Relaxed structures: UFe4Si4

Biaxial strain was applied to UFe4Si4 in the (001) plane. Positive strain is tensile. The atoms and the rest of the lattice relaxed, so that the only stress is the imposed one.

UFe4Si4 (I4/m), spin-polarized, not the ground state, relaxed in r2SCAN (VASP) (doubtful):
{"group": "I4/m", "cell": {"a": 7.846, "c": 4.204}, "sites": [["Fe", "8h", 0.104, 0.6077, 0.5], ["Si", "8h", 0.1578, 0.2737, 0.5], ["U", "2a", 0, 0, 0]]}

UFe4Si4 (I4/m), +1.2% biaxial strain in the (001) plane, spin-polarized, not the ground state, relaxed in PBEsol (VASP) (doubtful):
{"group": "I4/m", "cell": {"a": 7.653, "c": 4.096}, "sites": [["Fe", "8h", 0.0971, 0.3835, 0], ["Si", "8h", 0.1554, 0.2758, 0.5], ["U", "2a", 0, 0, 0]]}

UFe4Si4 (I4/m), +1.2% biaxial strain in the (001) plane, spin-polarized, not the ground state, relaxed in r2SCAN (VASP) (doubtful):
{"group": "I4/m", "cell": {"a": 7.941, "c": 4.163}, "sites": [["Fe", "8h", 0.1007, 0.609, 0.5], ["Si", "8h", 0.1573, 0.2697, 0.5], ["U", "2a", 0, 0, 0]]}

UFe4Si4 (I4/m), +2.4% biaxial strain in the (001) plane, spin-polarized, not the ground state, relaxed in PBEsol (VASP) (doubtful):
{"group": "I4/m", "cell": {"a": 7.744, "c": 4.055}, "sites": [["Fe", "8h", 0.1011, 0.389, 0], ["Si", "8h", 0.1577, 0.2764, 0.5], ["U", "2a", 0, 0, 0]]}

UFe4Si4 (I4/m), +2.4% biaxial strain in the (001) plane, spin-polarized, not the ground state, relaxed in r2SCAN (VASP) (doubtful):
{"group": "I4/m", "cell": {"a": 8.035, "c": 4.104}, "sites": [["Fe", "8h", 0.0973, 0.6107, 0.5], ["Si", "8h", 0.1566, 0.2646, 0.5], ["U", "2a", 0, 0, 0]]}

UFe4Si4 (I4/m), +3.6% biaxial strain in the (001) plane, spin-polarized, not the ground state, relaxed in PBEsol (VASP) (doubtful):
{"group": "I4/m", "cell": {"a": 7.835, "c": 3.995}, "sites": [["Fe", "8h", 0.1031, 0.6074, 0.5], ["Si", "8h", 0.1599, 0.275, 0.5], ["U", "2a", 0, 0, 0]]}

UFe4Si4 (I4/m), +3.6% biaxial strain in the (001) plane, other dimensions held, spin-polarized, not the ground state, relaxed in PBEsol (VASP):
{"group": "I4/m", "cell": {"a": 7.835, "c": 4.133}, "sites": [["Fe", "8h", 0.1022, 0.3896, 0], ["Si", "8h", 0.1606, 0.2821, 0.5], ["U", "2a", 0, 0, 0]]}
